Relaxed structures: C3Si7

Biaxial strain was applied to C3Si7 in the (001) plane. Positive strain is tensile. The atoms and the rest of the lattice relaxed, so that the only stress is the imposed one.

C3Si7 (Cm), relaxed in PBEsol (VASP):
{"group": "Cm", "cell": {"a": 11.47, "b": 3.25, "c": 8.342, "beta": 120.16}, "sites": [["C", "2a", 0.0966, 0.5, 0.6667], ["C", "2a", 0.2026, 0, 0.0522], ["C", "2a", 0.3045, 0.5, 0.4381], ["Si", "2a", 0.0164, 0, 0.2789], ["Si", "2a", 0.1216, 0.5, 0.9122], ["Si", "2a", 0.2245, 0, 0.2963], ["Si", "2a", 0.2594, 0.5, 0.6384], ["Si", "2a", 0.3785, 0, 0.0909], ["Si", "2a", 0.3971, 0, 0.834], ["Si", "2a", 0.4987, 0.5, 0.5423]]}

C3Si7 (Cm), +0.8% biaxial strain in the (001) plane, relaxed in r2SCAN (VASP):
{"group": "Cm", "cell": {"a": 11.515, "b": 3.326, "c": 8.32, "beta": 120.38}, "sites": [["C", "2a", 0.0971, 0.5, 0.6647], ["C", "2a", 0.2023, 0, 0.0516], ["C", "2a", 0.3038, 0.5, 0.4388], ["Si", "2a", 0.0128, 0, 0.2728], ["Si", "2a", 0.1207, 0.5, 0.9113], ["Si", "2a", 0.223, 0, 0.2971], ["Si", "2a", 0.2651, 0.5, 0.6462], ["Si", "2a", 0.3788, 0, 0.0928], ["Si", "2a", 0.3969, 0, 0.8357], ["Si", "2a", 0.4994, 0.5, 0.5391]]}

C3Si7 (Cm), +0.8% biaxial strain in the (001) plane, relaxed in PBEsol (VASP):
{"group": "Cm", "cell": {"a": 11.561, "b": 3.277, "c": 8.342, "beta": 120.67}, "sites": [["C", "2a", 0.0966, 0.5, 0.6662], ["C", "2a", 0.2028, 0, 0.0521], ["C", "2a", 0.3045, 0.5, 0.4382], ["Si", "2a", 0.0162, 0, 0.2779], ["Si", "2a", 0.1214, 0.5, 0.9119], ["Si", "2a", 0.2244, 0, 0.2966], ["Si", "2a", 0.2601, 0.5, 0.6397], ["Si", "2a", 0.3784, 0, 0.0915], ["Si", "2a", 0.3972, 0, 0.8346], ["Si", "2a", 0.4986, 0.5, 0.5414]]}

C3Si7 (Cm), +1.6% biaxial strain in the (001) plane, relaxed in r2SCAN (VASP):
{"group": "Cm", "cell": {"a": 11.607, "b": 3.352, "c": 8.325, "beta": 120.85}, "sites": [["C", "2a", 0.0971, 0.5, 0.6644], ["C", "2a", 0.2026, 0, 0.0516], ["C", "2a", 0.3038, 0.5, 0.4389], ["Si", "2a", 0.0127, 0, 0.2722], ["Si", "2a", 0.1205, 0.5, 0.911], ["Si", "2a", 0.2229, 0, 0.2972], ["Si", "2a", 0.2656, 0.5, 0.6471], ["Si", "2a", 0.3787, 0, 0.0933], ["Si", "2a", 0.3968, 0, 0.8358], ["Si", "2a", 0.4993, 0.5, 0.5385]]}

C3Si7 (Cm), +1.6% biaxial strain in the (001) plane, relaxed in PBEsol (VASP):
{"group": "Cm", "cell": {"a": 11.653, "b": 3.303, "c": 8.344, "beta": 121.19}, "sites": [["C", "2a", 0.0965, 0.5, 0.6657], ["C", "2a", 0.203, 0, 0.052], ["C", "2a", 0.3045, 0.5, 0.4384], ["Si", "2a", 0.016, 0, 0.2769], ["Si", "2a", 0.1212, 0.5, 0.9117], ["Si", "2a", 0.2243, 0, 0.2968], ["Si", "2a", 0.2606, 0.5, 0.6408], ["Si", "2a", 0.3782, 0, 0.092], ["Si", "2a", 0.3972, 0, 0.8351], ["Si", "2a", 0.4985, 0.5, 0.5405]]}

C3Si7 (Cm), +2.4% biaxial strain in the (001) plane, relaxed in r2SCAN (VASP):
{"group": "Cm", "cell": {"a": 11.698, "b": 3.379, "c": 8.33, "beta": 121.27}, "sites": [["C", "2a", 0.0971, 0.5, 0.6641], ["C", "2a", 0.2028, 0, 0.0517], ["C", "2a", 0.3038, 0.5, 0.439], ["Si", "2a", 0.0125, 0, 0.2714], ["Si", "2a", 0.1203, 0.5, 0.9108], ["Si", "2a", 0.2228, 0, 0.2973], ["Si", "2a", 0.2663, 0.5, 0.6481], ["Si", "2a", 0.3786, 0, 0.0938], ["Si", "2a", 0.3967, 0, 0.8359], ["Si", "2a", 0.4992, 0.5, 0.5379]]}

C3Si7 (Cm), +2.4% biaxial strain in the (001) plane, relaxed in PBEsol (VASP):
{"group": "Cm", "cell": {"a": 11.745, "b": 3.329, "c": 8.347, "beta": 121.68}, "sites": [["C", "2a", 0.0964, 0.5, 0.6652], ["C", "2a", 0.2032, 0, 0.052], ["C", "2a", 0.3045, 0.5, 0.4386], ["Si", "2a", 0.0158, 0, 0.276], ["Si", "2a", 0.121, 0.5, 0.9116], ["Si", "2a", 0.2242, 0, 0.297], ["Si", "2a", 0.2612, 0.5, 0.6417], ["Si", "2a", 0.378, 0, 0.0925], ["Si", "2a", 0.3972, 0, 0.8357], ["Si", "2a", 0.4985, 0.5, 0.5397]]}

C3Si7 (Cm), +2.4% biaxial strain in the (001) plane, other dimensions held, relaxed in r2SCAN (VASP):
{"group": "Cm", "cell": {"a": 11.698, "b": 3.379, "c": 8.365, "beta": 120.48}, "sites": [["C", "2a", 0.0973, 0.5, 0.6641], ["C", "2a", 0.2029, 0, 0.0518], ["C", "2a", 0.3036, 0.5, 0.4393], ["Si", "2a", 0.0115, 0, 0.2705], ["Si", "2a", 0.1203, 0.5, 0.9107], ["Si", "2a", 0.2225, 0, 0.2974], ["Si", "2a", 0.2672, 0.5, 0.6492], ["Si", "2a", 0.3787, 0, 0.0937], ["Si", "2a", 0.3966, 0, 0.8355], ["Si", "2a", 0.4994, 0.5, 0.5378]]}

C3Si7 (Cm), +2.4% biaxial strain in the (001) plane, other dimensions held, relaxed in PBEsol (VASP):
{"group": "Cm", "cell": {"a": 11.745, "b": 3.329, "c": 8.393, "beta": 120.76}, "sites": [["C", "2a", 0.0966, 0.5, 0.6652], ["C", "2a", 0.2032, 0, 0.0521], ["C", "2a", 0.3043, 0.5, 0.4388], ["Si", "2a", 0.0145, 0, 0.2747], ["Si", "2a", 0.1211, 0.5, 0.9115], ["Si", "2a", 0.2239, 0, 0.2971], ["Si", "2a", 0.2625, 0.5, 0.6433], ["Si", "2a", 0.3781, 0, 0.0922], ["Si", "2a", 0.3972, 0, 0.8354], ["Si", "2a", 0.4986, 0.5, 0.5397]]}
